ScPtCoIn (F-43m)

This crystal was derived from ScIrCoIn (F-43m) by replacing Ir by Pt.

How was it computed?
We optimised the atoms and lattice with plane-wave r2SCAN in our DFT code, keeping the symmetry. For comparison we relaxed it with the hybrid HSE06 (our DFT code) and PBEsol (our DFT code).

Computing times, on virtual CPUs of a shared AMD EPYC server
Method | k-points | One run
r2SCAN (our DFT code) | 11×11×11 | 62 s on 1 CPU
r2SCAN (GPAW) | 11×11×11 | not given
PBEsol (our DFT code) | 11×11×11 | 37 s on 1 CPU
rSCAN (GPAW) | 11×11×11 | not given
HSE06 (our DFT code) | 9×9×9 | 1.7 min on 8 CPUs
PBEsol+DMFT (w2dynamics) | 16×16×16 | not given
One run is the wall time to compute the 4-atom cell from scratch, at fixed geometry with those k-points, plus any analysis of its bands, orbitals and charges, which differs between methods. DMFT's k-points and times are for primitive cells, which can have fewer atoms, and one run covers its bands and all the iterations of its loop.

r2SCAN tends to overstate a metal's moments. HSE06 tends to make a metal's bands too wide and its moments too large, so a GGA is often nearer to measurement. The density of states is a broadened average over interpolated bands, and can be 20% or more from the value at the Fermi level itself. The spins were started parallel, and another order may lie lower.

What does the calculation predict?
Property | Method and value
Formation energy (eV/atom) | r2SCAN gives −0.711, HSE06 gives −0.900, PBEsol gives −0.599
Spin moment per atom (μB) | r2SCAN gives 0.29, HSE06 gives 0.33, PBEsol gives 0.26
Volume per atom (Å³) | r2SCAN gives 16.57, HSE06 gives 16.88, PBEsol gives 15.98
Bulk modulus (GPa) | HSE06 gives 128, PBEsol gives 150
Density of states at E_F (states/eV per atom) | r2SCAN gives 0.32, HSE06 gives 0.31, PBEsol gives 0.34
Shear modulus (GPa) | HSE06 gives 62, PBEsol gives 60

It has no band gap in r2SCAN. It has none in HSE06 either. LDA in the program VASP disagrees on the density of states at E_F, giving 0.59 states/eV per atom. The machine-learned potential PET-OMat-S disagrees on the shear modulus, giving 42 GPa. Dynamical mean-field theory (PBEsol+DMFT in w2dynamics; U = 7.3 eV and J = 0.88 eV on Co d) describes the paramagnet at 600 K. Such results depend on U and J. The paramagnet is a metal whose quasiparticles are damped, so its mass enhancement is rough. It has a mass enhancement of 3.6 and unscreened d moments of up to 1.0 μB.

What is known of its stability?
At 0 K, r2SCAN finds no imaginary vibration at the zone centre.

Where are the atoms?
Cubic, F-43m (No. 216), with a = 6.424 Å
Sc 4a (0, 0, 0)
Co 4c (1/4, 1/4, 1/4)
In 4b (0, 0, 1/2)
Pt 4d (1/4, 1/4, 3/4)